Relaxed structures: Co4NiCu5

In Co4NiCu5, every Co atom was replaced by Mn, Ru, Rh or Ir. Each began in the structure of Co4NiCu5, and the atoms and the lattice relaxed within its symmetry.

Co4NiCu5 (P3m1), spin-polarized, relaxed in r2SCAN:
{"group": "P3m1", "cell": {"a": 2.486, "c": 20.769}, "sites": [["Co", "1a", 0, 0, 0.5509], ["Co", "1a", 0, 0, 0.7544], ["Co", "1c", "2/3", "1/3", 0.2465], ["Co", "1c", "2/3", "1/3", 0.8477], ["Cu", "1a", 0, 0, 0.348], ["Cu", "1a", 0, 0, 0.9495], ["Cu", "1c", "2/3", "1/3", 0.0504], ["Cu", "1c", "2/3", "1/3", 0.4494], ["Cu", "1c", "2/3", "1/3", 0.6526], ["Ni", "1a", 0, 0, 0.1506]]}

Mn4NiCu5 (P3m1), spin-polarized, not the ground state, relaxed in r2SCAN (doubtful):
{"group": "P3m1", "cell": {"a": 2.666, "c": 20.789}, "sites": [["Cu", "1a", 0, 0, 0.3466], ["Cu", "1a", 0, 0, 0.9586], ["Cu", "1c", "2/3", "1/3", 0.0551], ["Cu", "1c", "2/3", "1/3", 0.4439], ["Cu", "1c", "2/3", "1/3", 0.6474], ["Mn", "1a", 0, 0, 0.5459], ["Mn", "1a", 0, 0, 0.7501], ["Mn", "1c", "2/3", "1/3", 0.2449], ["Mn", "1c", "2/3", "1/3", 0.8566], ["Ni", "1a", 0, 0, 0.1508]]}

Ru4NiCu5 (P3m1), relaxed in r2SCAN:
{"group": "P3m1", "cell": {"a": 2.624, "c": 20.945}, "sites": [["Cu", "1a", 0, 0, 0.3471], ["Cu", "1a", 0, 0, 0.9572], ["Cu", "1c", "2/3", "1/3", 0.0539], ["Cu", "1c", "2/3", "1/3", 0.4443], ["Cu", "1c", "2/3", "1/3", 0.6498], ["Ni", "1a", 0, 0, 0.1492], ["Ru", "1a", 0, 0, 0.5473], ["Ru", "1a", 0, 0, 0.7546], ["Ru", "1c", "2/3", "1/3", 0.2435], ["Ru", "1c", "2/3", "1/3", 0.8531]]}

Ir4NiCu5 (P3m1), spin-polarized, relaxed in r2SCAN:
{"group": "P3m1", "cell": {"a": 2.651, "c": 21.107}, "sites": [["Cu", "1a", 0, 0, 0.3485], ["Cu", "1a", 0, 0, 0.9593], ["Cu", "1c", "2/3", "1/3", 0.0543], ["Cu", "1c", "2/3", "1/3", 0.4432], ["Cu", "1c", "2/3", "1/3", 0.6481], ["Ir", "1a", 0, 0, 0.5457], ["Ir", "1a", 0, 0, 0.7511], ["Ir", "1c", "2/3", "1/3", 0.2452], ["Ir", "1c", "2/3", "1/3", 0.8561], ["Ni", "1a", 0, 0, 0.1485]]}

Rh4NiCu5 (P3m1), held on the lattice of Co4NiCu5, spin-polarized, relaxed in PBEsol:
{"group": "P3m1", "cell": {"a": 2.472, "c": 20.519}, "sites": [["Cu", "1a", 0, 0, 0.3488], ["Cu", "1a", 0, 0, 0.9596], ["Cu", "1c", "2/3", "1/3", 0.054], ["Cu", "1c", "2/3", "1/3", 0.4431], ["Cu", "1c", "2/3", "1/3", 0.6478], ["Ni", "1a", 0, 0, 0.1477], ["Rh", "1a", 0, 0, 0.5454], ["Rh", "1a", 0, 0, 0.7504], ["Rh", "1c", "2/3", "1/3", 0.2463], ["Rh", "1c", "2/3", "1/3", 0.8568]]}

Rh4NiCu5 (P3m1), held on the lattice of Co4NiCu5, spin-polarized, relaxed in r2SCAN:
{"group": "P3m1", "cell": {"a": 2.486, "c": 20.768}, "sites": [["Cu", "1a", 0, 0, 0.3489], ["Cu", "1a", 0, 0, 0.9596], ["Cu", "1c", "2/3", "1/3", 0.0541], ["Cu", "1c", "2/3", "1/3", 0.4431], ["Cu", "1c", "2/3", "1/3", 0.6477], ["Ni", "1a", 0, 0, 0.148], ["Rh", "1a", 0, 0, 0.5454], ["Rh", "1a", 0, 0, 0.7503], ["Rh", "1c", "2/3", "1/3", 0.2461], ["Rh", "1c", "2/3", "1/3", 0.8569]]}
